Relaxed structures: Cu2ZnSiSe4

In Cu2ZnSiSe4, one Zn atom in 4 was replaced by B or Sb. All runs used one cell of 32 atoms, in which the atoms and the lattice relaxed.

B substituting for Zn in Cu2ZnSiSe4 (Pmn21), 1 in 4, relaxed in r2SCAN:
32
Lattice="0 6.6913 6.3665 0 -6.6692 6.3433 7.7896 -0.011 -6.3549" pbc="T T T"
Cu 5.854 1.213 -3.165
Se 5.786 -1.056 -2.304
Cu 1.884 -1.193 -0.117
Zn 3.887 2.333 0.017
Cu 5.917 -1.193 0.08
Se 5.907 -5.62 0.795
Se 1.883 1.06 0.807
Se 5.951 1.134 0.77
Se 3.865 -2.098 0.909
Si 3.885 -2.202 3.231
Cu 5.935 1.074 3.175
Cu 1.936 1.224 3.19
Si 3.905 4.479 3.242
Zn 0 -2.23 3.314
Se 3.826 -4.41 3.913
Se 6.049 -1.271 3.864
Se 3.963 2.27 3.925
Se 1.741 5.409 3.875
Se 0 2.395 3.997
Se 2.003 -1.045 4.051
Cu 5.905 -1.182 6.238
Cu 1.873 -1.182 6.435
Si 0 2.325 6.394
Zn 3.903 2.344 6.371
Si 0 -4.481 6.484
Se 1.838 1.145 7.125
Se 0 4.425 7.226
Se 3.925 -2.087 7.264
Se 0 -2.325 7.439
Cu 1.854 1.085 9.53
B 0 -2.324 9.592
Se 0 2.21 10.556

B substituting for Zn in Cu2ZnSiSe4 (Pmn21), 1 in 4, relaxed in PBEsol:
32
Lattice="0 6.6322 6.3236 0 -6.6133 6.3036 7.748 -0.0095 -6.3136" pbc="T T T"
Cu 5.827 1.209 -3.147
Se 5.766 -1.028 -2.275
Cu 1.872 -1.191 -0.116
Zn 3.865 2.309 0.016
Cu 5.883 -1.186 0.086
Se 5.863 -5.59 0.796
Se 1.885 1.033 0.806
Se 5.907 1.11 0.776
Se 3.842 -2.069 0.885
Si 3.863 -2.183 3.215
Cu 5.9 1.067 3.154
Cu 1.921 1.219 3.166
Si 3.885 4.44 3.225
Zn 0 -2.214 3.299
Se 6.029 -1.247 3.844
Se 3.806 -4.401 3.886
Se 3.942 2.222 3.896
Se 0 2.373 3.949
Se 1.719 5.376 3.854
Se 1.982 -1.019 4.039
Cu 5.876 -1.181 6.198
Zn 3.883 2.318 6.329
Si 0 -4.444 6.446
Cu 1.865 -1.176 6.4
Si 0 2.302 6.35
Se 1.841 1.119 7.089
Se 3.906 -2.06 7.199
Se 0 4.408 7.184
Se 0 -2.278 7.388
B 0 -2.296 9.52
Cu 1.848 1.077 9.468
Se 0 2.173 10.467

Sb substituting for Zn in Cu2ZnSiSe4 (Pmn21), 1 in 4, spin-polarized, relaxed in r2SCAN:
32
Lattice="0 6.7253 6.5256 0 -6.6527 6.4501 8.0057 -0.0363 -6.4879" pbc="T T T"
Cu 6.047 1.191 -3.254
Se 6.076 -1.161 -2.467
Cu 6.061 -1.252 -0.043
Zn 3.973 2.295 0.034
Cu 1.989 -1.201 0.08
Se 6.116 -5.593 0.786
Se 1.889 1.096 0.823
Se 6.093 1.059 0.764
Se 4.019 -2.142 0.963
Cu 5.952 1.183 3.146
Cu 1.959 1.227 3.234
Zn 0 -2.449 3.272
Si 3.824 -2.203 3.262
Si 4.181 4.486 3.3
Se 4.002 -4.361 3.997
Se 1.93 -1.125 4.021
Se 4.004 2.328 4.035
Se 5.4 -0.914 4.234
Se 0 2.288 4.211
Se 2.606 5.775 4.272
Si 0 -4.482 6.427
Cu 1.944 -1.216 6.445
Zn 4.033 2.331 6.522
Cu 6.017 -1.165 6.568
Si 0 2.217 6.552
Se 0 -2.374 7.195
Se 1.913 1.095 7.252
Se 0 4.375 7.324
Se 3.986 -2.106 7.45
Cu 2.054 1.22 9.633
Sb 0 -1.667 10.239
Se 0 1.978 10.631

Sb substituting for Zn in Cu2ZnSiSe4 (Pmn21), 1 in 4, spin-polarized, relaxed in PBEsol:
32
Lattice="0 6.6389 6.4383 0 -6.605 6.4027 7.9594 -0.017 -6.4205" pbc="T T T"
Cu 6.027 1.171 -3.203
Se 6.062 -1.139 -2.399
Cu 6.034 -1.274 -0.004
Cu 1.92 -1.195 0.018
Zn 3.941 2.264 0.01
Se 6.04 1.029 0.73
Se 6.069 -5.56 0.812
Se 1.891 1.062 0.83
Se 3.961 -2.105 0.91
Cu 5.939 1.171 3.077
Si 3.781 -2.205 3.214
Cu 1.932 1.188 3.217
Si 4.179 4.417 3.231
Zn 0 -2.454 3.268
Se 3.977 -4.366 3.943
Se 1.897 -1.122 4.022
Se 3.983 2.256 3.961
Se 0 2.29 4.118
Se 5.328 -0.871 4.184
Se 2.631 5.751 4.201
Si 0 -4.44 6.42
Cu 1.926 -1.257 6.417
Cu 6.04 -1.178 6.439
Si 0 2.162 6.449
Zn 4.018 2.281 6.431
Se 1.919 1.046 7.151
Se 0 -2.328 7.273
Se 3.998 -2.088 7.33
Se 0 4.313 7.255
Cu 2.02 1.188 9.498
Sb 0 -1.555 10.223
Se 0 1.893 10.52
